Ce2ZnNiN (P4/mmm)

This crystal was built from La2CoNiN (P4/mmm) by replacing La by Ce, then replacing Co by Zn.

How was it computed?
The geometry is from PBEsol (our DFT code, 420 eV cutoff) under symmetry constraints. Single-point runs followed with PBEsol+SOC (VASP). Values from the hybrid HSE06 (our DFT code) follow a separate relaxation.

Computing times, on virtual CPUs of a shared AMD EPYC server
Method | k-points | One run
PBEsol (our DFT code) | 7×7×10 | 27 s on 1 CPU
PBEsol+SOC (VASP) | 7×7×10 | not given
r2SCAN (our DFT code) | 7×7×10 | 30 s on 1 CPU
rMS-RPBEl (VASP) | 7×7×10 | not given
HSE06 (our DFT code) | 6×6×8 | 2.4 min on 16 CPUs
One run is the wall time to compute the 5-atom cell from scratch, at fixed geometry with those k-points, plus any analysis of its bands, orbitals and charges, which differs between methods.

A machine-learned potential finds that this structure, once disturbed, distorts and gains at least 63 meV per atom. The properties listed below are for a state with no moment on Ni. HSE06 tends to make a metal's bands too wide and its moments too large, so a GGA is often nearer to measurement. The density of states is a broadened average over interpolated bands, and can be 20% or more from the value at the Fermi level itself.

What does the calculation predict?
Property | Method and value
Formation energy (eV/atom) | PBEsol gives −0.403, HSE06 gives −0.420
Volume per atom (Å³) | PBEsol gives 17.74, HSE06 gives 17.91
Bulk modulus (GPa) | PBEsol gives 104, HSE06 gives 109
Density of states at E_F (states/eV per atom) | PBEsol gives 1.97, HSE06 gives 0.96, PBEsol+SOC gives 2.13

It has no band gap in PBEsol, and the states at the Fermi level are mainly Ce f. It has none in HSE06 either. WC in the program GPAW has no result, as it didn't converge within the allowed steps. The hybrid HSE06 in the program VASP has no result, as it failed a test of convergence.

What is known of its stability?
At 0 K, PBEsol finds it unstable, with imaginary vibration at the zone centre (down to 40i cm⁻¹).

Where are the atoms?
data_Ce2ZnNiN
_symmetry_space_group_name_H-M 'P4/mmm'
_symmetry_Int_Tables_number 123
_cell_length_a 4.748
_cell_length_b 4.748
_cell_length_c 3.936
_cell_angle_alpha 90
_cell_angle_beta 90
_cell_angle_gamma 90
loop_
_atom_site_label
_atom_site_fract_x
_atom_site_fract_y
_atom_site_fract_z
N1 0 0 0.5
Zn1 0 0 0
Ni1 0.5 0.5 0
Ce1 0 0.5 0.5